Relaxed structures: CdIn2Te4

In CdIn2Te4, every In atom was replaced by Ga or Tl. Each began in the structure of CdIn2Te4, and the atoms and the lattice relaxed within its symmetry.

CdIn2Te4 (I-4), relaxed in PBE+D4 (CP2K):
{"group": "I-4", "cell": {"a": 6.265, "c": 12.488}, "sites": [["Cd", "2a", 0, 0, 0], ["In", "2b", 0, 0, 0.5], ["In", "2d", 0, 0.5, 0.75], ["Te", "8g", 0.217, 0.2791, 0.3597]]}

CdGa2Te4 (I-4), relaxed in PBEsol (VASP):
{"group": "I-4", "cell": {"a": 6.103, "c": 11.793}, "sites": [["Cd", "2a", 0, 0, 0], ["Ga", "2b", 0, 0, 0.5], ["Ga", "2d", 0, 0.5, 0.75], ["Te", "8g", 0.2202, 0.2536, 0.36]]}

CdGa2Te4 (I-4), relaxed in PBE+D4 (CP2K):
{"group": "I-4", "cell": {"a": 6.113, "c": 11.861}, "sites": [["Cd", "2a", 0, 0, 0], ["Ga", "2b", 0, 0, 0.5], ["Ga", "2d", 0, 0.5, 0.75], ["Te", "8g", 0.2168, 0.2561, 0.359]]}

CdTl2Te4 (I-4), relaxed in PBEsol (VASP):
{"group": "I-4", "cell": {"a": 6.212, "c": 12.689}, "sites": [["Cd", "2a", 0, 0, 0], ["Te", "8g", 0.2072, 0.7134, 0.1399], ["Tl", "2b", 0, 0, 0.5], ["Tl", "2d", 0, 0.5, 0.75]]}

CdTl2Te4 (I-4), relaxed in PBE (GPAW):
{"group": "I-4", "cell": {"a": 6.384, "c": 12.949}, "sites": [["Cd", "2a", 0, 0, 0], ["Te", "8g", 0.2161, 0.7216, 0.1371], ["Tl", "2b", 0, 0, 0.5], ["Tl", "2d", 0, 0.5, 0.75]]}

CdTl2Te4 (I-4), relaxed in PBE+D4 (CP2K):
{"group": "I-4", "cell": {"a": 6.265, "c": 12.801}, "sites": [["Cd", "2a", 0, 0, 0], ["Te", "8g", 0.2055, 0.712, 0.1403], ["Tl", "2b", 0, 0, 0.5], ["Tl", "2d", 0, 0.5, 0.75]]}

CdGa2Te4 (I-4), held on the lattice of CdIn2Te4, relaxed in PBEsol (VASP):
{"group": "I-4", "cell": {"a": 6.236, "c": 12.422}, "sites": [["Cd", "2a", 0, 0, 0], ["Ga", "2b", 0, 0, 0.5], ["Ga", "2d", 0, 0.5, 0.75], ["Te", "8g", 0.2296, 0.2433, 0.3651]]}

CdGa2Te4 (I-4), held on the lattice of CdIn2Te4, relaxed in PBE (GPAW):
{"group": "I-4", "cell": {"a": 6.384, "c": 12.657}, "sites": [["Cd", "2a", 0, 0, 0], ["Ga", "2b", 0, 0, 0.5], ["Ga", "2d", 0, 0.5, 0.75], ["Te", "8g", 0.2342, 0.238, 0.3671]]}

CdGa2Te4 (I-4), held on the lattice of CdIn2Te4, relaxed in PBE+D4 (CP2K):
{"group": "I-4", "cell": {"a": 6.265, "c": 12.486}, "sites": [["Cd", "2a", 0, 0, 0], ["Ga", "2b", 0, 0, 0.5], ["Ga", "2d", 0, 0.5, 0.75], ["Te", "8g", 0.2252, 0.2468, 0.3633]]}
